Crystal record: K2MoOCl5 (I4mm)

The starting structure is a calculated one from the Alexandria database (agm005167645).

r2SCAN: meta-GGA DFT (VASP), gave the structure
HSE06: hybrid DFT (VASP), at the r2SCAN geometry
PBEsol: plane-wave DFT (VASP), relaxed for itself

Computing times, on virtual CPUs of a shared AMD EPYC server
Method | k-points | One run
r2SCAN (VASP) | 5×5×5 | not given
PBEsol (VASP) | 5×5×5 | not given
revTPSS (VASP) | 5×5×5 | not given
ωB97X (VASP) | 3×3×3 | not given
HSE06 (VASP) | 3×3×3 | not given
PBEsol+DMFT (w2dynamics) | 6×6×6 | 26 min on 8 CPUs
One run is the wall time to compute the 9-atom cell from scratch, at fixed geometry with those k-points, plus any analysis of its bands, orbitals and charges, which differs between methods. Semilocal runs correct the energies, forces and stresses of HSE06 (VASP) for a coarse k-mesh, and a single run's time leaves them out. DMFT's k-points and times are for primitive cells, which can have fewer atoms, and one run covers its bands and all the iterations of its loop.

A machine-learned potential finds that this structure, once disturbed, distorts and gains at least 13 meV per atom. The HSE06 k-mesh is coarse, which can put its gap about 0.05 eV off. The spins were started parallel, and another order may lie lower.

data_K2MoOCl5
_symmetry_space_group_name_H-M 'I4mm'
_symmetry_Int_Tables_number 107
_cell_length_a 7.013
_cell_length_b 7.013
_cell_length_c 9.382
_cell_angle_alpha 90
_cell_angle_beta 90
_cell_angle_gamma 90
loop_
_atom_site_label
_atom_site_fract_x
_atom_site_fract_y
_atom_site_fract_z
O1 0 0 0.9491
Cl1 0 0 0.5011
Cl2 0.2587 0.2587 0.2459
K1 0 0.5 0.4983
Mo1 0 0 0.7693

Mo has 5 Cl at 2.40 to 2.52 and 1 O at 1.69 Å.

Band gap (eV): r2SCAN gives 1.40, HSE06 gives 2.59, PBEsol gives 0.48
Formation energy (eV/atom): r2SCAN gives −1.804, PBEsol gives −1.601
Spin moment per atom (μB): r2SCAN gives 0.11, HSE06 gives 0.11, PBEsol gives 0.11
Volume per atom (Å³): r2SCAN gives 25.63, PBEsol gives 25.05
Harmonic-mean hole mass (m_e): r2SCAN gives 2.16, HSE06 gives 2.08, PBEsol gives 1.97

In r2SCAN the valence edge is mainly Mo d and Cl p; the conduction edge is mainly Mo d. ωB97X typically makes a semiconductor's gap 4.2 eV too wide. The hybrid ωB97X in the program VASP disagrees on the band gap, giving 7.83 eV. Dynamical mean-field theory (PBEsol+DMFT in w2dynamics; U = 3.7 eV and J = 0.53 eV on Mo d; a static U of 4 eV on Cl p and 8 eV on O p) describes the paramagnet at 600 K. Such results depend on U and J, and a gap is typically 0.6 eV off. The paramagnet is an insulator, whose states are 70% Mo d just below the gap and 68% just above. It has a gap of about 0.9 eV and unscreened d moments of up to 0.9 μB.

At 0 K, the machine-learned potential SevenNet-l3i5+D3(BJ) finds a vibration that is very soft or unstable.